Relaxed structures: TiSn3S6Se2

In TiSn3S6Se2, every Ti atom was replaced by V, Hf or Pt. Each began in the structure of TiSn3S6Se2, and the atoms and the lattice relaxed within its symmetry.

TiSn3S6Se2 (C2), relaxed in PBEsol (VASP):
{"group": "C2", "cell": {"a": 12.463, "b": 7.33, "c": 7.312, "beta": 123.87}, "sites": [["S", "4c", 0.0047, 0.381, 0.7562], ["S", "4c", 0.234, 0.6245, 0.2314], ["S", "4c", 0.2491, 0.6291, 0.7534], ["Se", "4c", 0.0148, 0.875, 0.2433], ["Sn", "2b", 0, 0.6353, 0.5], ["Sn", "4c", 0.2418, 0.8802, 0.9941], ["Ti", "2a", 0, 0.5851, 0]]}

HfSn3S6Se2 (C2), held on the lattice of TiSn3S6Se2, relaxed in PBEsol (VASP):
{"group": "C2", "cell": {"a": 12.463, "b": 7.33, "c": 7.312, "beta": 123.88}, "sites": [["Hf", "2a", 0, 0.593, 0], ["S", "4c", 0.0049, 0.3734, 0.7482], ["S", "4c", 0.2435, 0.6222, 0.241], ["S", "4c", 0.249, 0.63, 0.7532], ["Se", "4c", 0.0142, 0.8832, 0.2498], ["Sn", "2b", 0, 0.633, 0.5], ["Sn", "4c", 0.2432, 0.8782, 0.9985]]}
